Magnetic moments of Li2FeZrF8 (I-4)

The starting structure is that of Li2CaHfF8 (I-4), with Ca replaced by Fe, and Hf replaced by Zr.

Method
VASP relaxed the atoms and the lattice in PBE+U, with PBE PAW potentials (Li_sv, F, Fe_pv, Zr_sv), a 520 eV cutoff, Gaussian smearing of 0.05 eV, U = 5.3 eV on Fe d and 6×6×6 k-points along the computed cell's own vectors. r2SCAN was run once at that geometry, with no U, from the same starting spins. The spins are collinear and spin–orbit coupling is left out, so no moment has an orbital part. An atom's moment is the part within a sphere round it, so the atoms' moments needn't add up to the cell's. In a test, such moments on V to Ni lay typically 0.2 to 0.4 μB from measured ordered moments. In a test, a search of spin orders like the one below ended with antiparallel spins for three in four known antiferromagnets, and with parallel ones for seven in eight ferromagnets.

Computing times, on virtual CPUs of a shared Intel Xeon server
Method | k-points | Work | Runs | Total CPU time
PBE+U (VASP) | 6×6×6 | 1 cell of 12 atoms, relaxed | 8 | 2.7 h
r2SCAN (VASP) | 6×6×6 | 1 cell of 12 atoms, fixed geometry | 1 | 46 min
A total includes any relaxation, mostly from another method's geometry, and further runs for band edges, spin states, other properties or references, whose cells and meshes can differ.

The PBE+U formation energy is against the pure elements, each relaxed by the same method but with no U on Fe. It includes the fitted corrections of Wang et al. (2021) that the Materials Project uses: −0.462 eV for each F and −2.256 eV for each Fe. In a test on known compounds, such values lay typically 0.05 eV per atom from measured enthalpies, and over 0.18 in one case of ten. It doesn't show whether the crystal is stable against other compounds.

Results
Property | Method and value
Net spin moment of the 12-atom cell | PBE+U gives 4.00 μB, r2SCAN gives 4.00 μB
Formation energy | PBE+U gives −3.437 eV/atom
Volume | PBE+U gives 11.09 Å³ per atom

In PBE+U the state given has parallel spins, and a gap at the computed k-points. Its spins started with sizes of 5 μB on Fe. The crystal was first relaxed from a start with parallel spins, and two other patterns of signs were then tried at that geometry. The first state is the one given. The nearest other had antiparallel spins that cancel, and lay within 1 meV per atom of Fe of it, above or below. So small a difference leaves the true order open. The relaxation kept the symmetry of the atoms and their starting spins. Any distortions of under 0.02 Å were then averaged out.

Structure
The crystal is tetragonal (I-4). Its 12-atom cell in POSCAR format:
Li2FeZrF8
1.0
-2.5409 2.5409 5.1539
2.5409 -2.5409 5.1539
2.5409 2.5409 -5.1539
Li F Fe Zr
2 8 1 1
Direct
0.75 0.25 0.5
0 0 0
0.4929 0.4597 0.6054
0.2508 0.7969 0.8752
0.5403 0.1457 0.0332
0.1124 0.5071 0.9668
0.8543 0.8876 0.3946
0.2031 0.0784 0.454
0.9216 0.3756 0.1248
0.6244 0.7492 0.546
0.5 0.5 0
0.25 0.75 0.5

Spin moments in μB, in the same order of atoms:
PBE+U: 0.00 0.00 0.01 0.01 0.01 0.01 0.01 0.01 0.01 0.01 3.80 0.01
r2SCAN: 0.00 0.00 0.02 0.02 0.02 0.02 0.02 0.02 0.02 0.02 3.74 0.01